Orthorhombic VWCuPt from first principles

VWCuPt was modelled from VWRhPt (Pmmm) by replacing Rh by Cu.

Method
Our DFT code relaxed the cell in r2SCAN, with our DFT code's soft PAW datasets, plane waves to 500 eV, Gaussian smearing of 0.1 eV. A copy was also relaxed with the hybrid HSE06 (our DFT code).

Computing times, on virtual CPUs of a shared AMD EPYC server
Method | k-points | One run
r2SCAN (our DFT code) | 10×10×10 | 54 s on 1 CPU
revTPSS (VASP) | 10×10×10 | not given
HSE06 (our DFT code) | 8×8×8 | 30 s on 4 CPUs
HSE12s (our DFT code) | 8×8×8 | 35 s on 4 CPUs
One run is the wall time to compute the 4-atom cell from scratch, at fixed geometry with those k-points, plus any analysis of its bands, orbitals and charges, which differs between methods.

The plasma energy is the unscreened one, from the bands' slopes on the Fermi surface, which was sampled on a fine grid of its own, and not on the k-mesh. It is not the plasmon's energy, which is shifted by transitions between bands. Among metals that have been measured, Drude fits to optical data mostly come within 10% of such values for simple and noble metals. They are up to about 40% lower for transition metals and their compounds, and lower still for strongly correlated ones. The mean over directions is a root mean square. Spin-orbit coupling can matter with Pt and W: in tests on metals with 5d elements, it lowered the plasma energy by 5% typically and 17% at most. The resistivity is only the part that phonons cause in a perfect, ordered crystal, by the Boltzmann equation with harmonic phonons and no thermal expansion. In tests, half of 74 compounds measured 1.1 to 2 times r2SCAN's value, or 1.2 to 2.1 times PBEsol's, in part from their defects. A quarter measured more, carbides often several times as much, and a few about a third less than was computed. Spin-orbit coupling is left out, and can matter with Pt or W: in tests with Ta, W, Re, Ir and Pt, leaving it out put the resistivity 4 to 36% low. With a mean free path under about 3 nm a real metal's resistivity begins to saturate. That is left out, and may be why PBEsol puts titanium's and vanadium's about 25% high. Vanadium's is 60% high in r2SCAN, which makes its coupling too strong. The mean over directions is the inverse of the mean conductivity, and is near a polycrystal's value. HSE06 tends to make a metal's bands too wide and its moments too large, so a GGA is often nearer to measurement.

Properties
Property | Method and value
Formation energy (eV/atom) | r2SCAN gives −0.079, HSE06 gives −0.050
Volume per atom (Å³) | r2SCAN gives 13.83, HSE06 gives 13.81
Resistivity from phonons at 300 K (mean over directions), in μΩ cm | r2SCAN gives 37.1
Drude plasma energy (mean over directions), in eV | r2SCAN gives 5.56

It has no band gap in r2SCAN, and the states at the Fermi level are mainly V d and W d. It has none in HSE06 or HSE12s either.

Stability
At 0 K, r2SCAN finds no imaginary vibration in a supercell of 192 atoms.

Structure
The crystal is orthorhombic (Pmmm). Its primitive cell in POSCAR format:
VWCuPt
1.0
3.6169 0 0
0 3.7798 0
0 0 4.0459
V Cu W Pt
1 1 1 1
Direct
0 0 0
0 0.5 0.5
0.5 0.5 0
0.5 0 0.5